Relaxed structures: Pb3CdS2Se2

In Pb3CdS2Se2, one S atom in 8 (next to 3 Cd and 3 Pb) was replaced by P, Cl or As. All runs used one cell of 32 atoms, in which the atoms and the lattice relaxed.

Pb3CdS2Se2 (R3m), relaxed in r2SCAN (VASP):
{"group": "R3m", "cell": {"a": 4.204, "c": 41.267}, "sites": [["Cd", "3a", 0, 0, 0.9969], ["Pb", "3a", 0, 0, 0.2533], ["Pb", "3a", 0, 0, 0.5029], ["Pb", "3a", 0, 0, 0.7464], ["S", "3a", 0, 0, 0.6293], ["S", "3a", 0, 0, 0.8784], ["Se", "3a", 0, 0, 0.1249], ["Se", "3a", 0, 0, 0.3678]]}

P substituting for S (next to 3 Cd and 3 Pb) in Pb3CdS2Se2 (R3m), 1 in 8, relaxed in r2SCAN (VASP):
{"group": "R3m", "cell": {"a": 8.388, "c": 41.296}, "sites": [["Cd", "3a", 0, 0, 0.0033], ["Cd", "9b", 0.0042, 0.5021, 0.0041], ["P", "3a", 0, 0, 0.3689], ["Pb", "3a", 0, 0, 0.2533], ["Pb", "3a", 0, 0, 0.4972], ["Pb", "3a", 0, 0, 0.7472], ["Pb", "9b", 0.1672, 0.3343, 0.587], ["Pb", "9b", 0.1681, 0.3362, 0.8296], ["Pb", "9b", 0.1704, 0.3408, 0.0785], ["S", "3a", 0, 0, 0.1223], ["S", "9b", 0.1682, 0.3364, 0.4552], ["S", "9b", 0.1701, 0.3403, 0.7049], ["Se", "3a", 0, 0, 0.6352], ["Se", "3a", 0, 0, 0.8765], ["Se", "9b", 0.0033, 0.5017, 0.6311], ["Se", "9b", 0.1671, 0.3343, 0.2083]]}

P substituting for S (next to 3 Cd and 3 Pb) in Pb3CdS2Se2 (R3m), 1 in 8, relaxed in PBEsol (Quantum ESPRESSO):
{"group": "R3m", "cell": {"a": 8.29, "c": 40.686}, "sites": [["Cd", "3a", 0, 0, 0.0035], ["Cd", "9b", 0.0043, 0.5021, 0.0044], ["P", "3a", 0, 0, 0.369], ["Pb", "3a", 0, 0, 0.2534], ["Pb", "3a", 0, 0, 0.4968], ["Pb", "3a", 0, 0, 0.7467], ["Pb", "9b", 0.1669, 0.3339, 0.5872], ["Pb", "9b", 0.168, 0.336, 0.8297], ["Pb", "9b", 0.1704, 0.3407, 0.0788], ["S", "3a", 0, 0, 0.1216], ["S", "9b", 0.1674, 0.3348, 0.455], ["S", "9b", 0.169, 0.338, 0.7046], ["Se", "3a", 0, 0, 0.6347], ["Se", "3a", 0, 0, 0.8758], ["Se", "9b", 0.003, 0.5015, 0.6314], ["Se", "9b", 0.167, 0.334, 0.2084]]}

Cl substituting for S (next to 3 Cd and 3 Pb) in Pb3CdS2Se2 (R3m), 1 in 8, relaxed in r2SCAN (VASP):
{"group": "R3m", "cell": {"a": 8.437, "c": 41.387}, "sites": [["Cd", "3a", 0, 0, 0.4966], ["Cd", "9b", 0.0188, 0.5094, 0.4989], ["Cl", "3a", 0, 0, 0.1293], ["Pb", "3a", 0, 0, 0.0027], ["Pb", "3a", 0, 0, 0.2456], ["Pb", "3a", 0, 0, 0.7528], ["Pb", "9b", 0.0035, 0.5017, 0.2471], ["Pb", "9b", 0.1678, 0.3357, 0.3354], ["Pb", "9b", 0.1711, 0.3422, 0.0848], ["S", "3a", 0, 0, 0.3799], ["S", "9b", 0.1678, 0.3356, 0.7117], ["S", "9b", 0.1691, 0.3383, 0.463], ["Se", "3a", 0, 0, 0.6263], ["Se", "3a", 0, 0, 0.8711], ["Se", "9b", 0.0001, 0.5, 0.6245], ["Se", "9b", 0.0035, 0.5018, 0.8665]]}

Cl substituting for S (next to 3 Cd and 3 Pb) in Pb3CdS2Se2 (R3m), 1 in 8, relaxed in PBEsol (Quantum ESPRESSO):
{"group": "R3m", "cell": {"a": 8.348, "c": 40.673}, "sites": [["Cd", "3a", 0, 0, 0.5035], ["Cd", "9b", 0.1759, 0.3517, 0.8344], ["Cl", "3a", 0, 0, 0.8714], ["Pb", "3a", 0, 0, 0.2473], ["Pb", "3a", 0, 0, 0.7543], ["Pb", "3a", 0, 0, 0.9973], ["Pb", "9b", 0.0022, 0.5011, 0.9974], ["Pb", "9b", 0.0094, 0.5047, 0.2482], ["Pb", "9b", 0.1687, 0.3374, 0.0862], ["S", "3a", 0, 0, 0.6209], ["S", "9b", 0.0017, 0.5008, 0.6216], ["S", "9b", 0.0038, 0.5019, 0.8705], ["Se", "3a", 0, 0, 0.129], ["Se", "3a", 0, 0, 0.374], ["Se", "9b", 0.1667, 0.3334, 0.7087], ["Se", "9b", 0.1684, 0.3369, 0.4671]]}

As substituting for S (next to 3 Cd and 3 Pb) in Pb3CdS2Se2 (R3m), 1 in 8, spin-polarized, relaxed in r2SCAN (VASP):
{"group": "R3m", "cell": {"a": 8.429, "c": 41.197}, "sites": [["As", "3a", 0, 0, 0.6325], ["Cd", "3a", 0, 0, 0.9967], ["Cd", "9b", 0.0043, 0.5021, 0.9965], ["Pb", "3a", 0, 0, 0.2521], ["Pb", "3a", 0, 0, 0.5028], ["Pb", "3a", 0, 0, 0.7466], ["Pb", "9b", 0.0017, 0.5008, 0.2543], ["Pb", "9b", 0.0019, 0.5009, 0.5034], ["Pb", "9b", 0.0024, 0.5012, 0.7467], ["S", "3a", 0, 0, 0.8792], ["S", "9b", 0.0047, 0.5023, 0.8775], ["S", "9b", 0.0089, 0.5044, 0.6279], ["Se", "3a", 0, 0, 0.1245], ["Se", "3a", 0, 0, 0.365], ["Se", "9b", 0.0003, 0.5001, 0.1249], ["Se", "9b", 0.1691, 0.3381, 0.7023]]}

As substituting for S (next to 3 Cd and 3 Pb) in Pb3CdS2Se2 (R3m), 1 in 8, spin-polarized, relaxed in PBEsol (Quantum ESPRESSO):
{"group": "R3m", "cell": {"a": 8.321, "c": 40.666}, "sites": [["As", "3a", 0, 0, 0.8679], ["Cd", "3a", 0, 0, 0.5036], ["Cd", "9b", 0.1689, 0.3377, 0.837], ["Pb", "3a", 0, 0, 0.2472], ["Pb", "3a", 0, 0, 0.7536], ["Pb", "3a", 0, 0, 0.997], ["Pb", "9b", 0.168, 0.3359, 0.3298], ["Pb", "9b", 0.1681, 0.3362, 0.0868], ["Pb", "9b", 0.1686, 0.3372, 0.5793], ["S", "3a", 0, 0, 0.6216], ["S", "9b", 0.1681, 0.3361, 0.9554], ["S", "9b", 0.1698, 0.3396, 0.205], ["Se", "3a", 0, 0, 0.1344], ["Se", "3a", 0, 0, 0.3755], ["Se", "9b", 0.0042, 0.5021, 0.1313], ["Se", "9b", 0.1669, 0.3337, 0.7084]]}
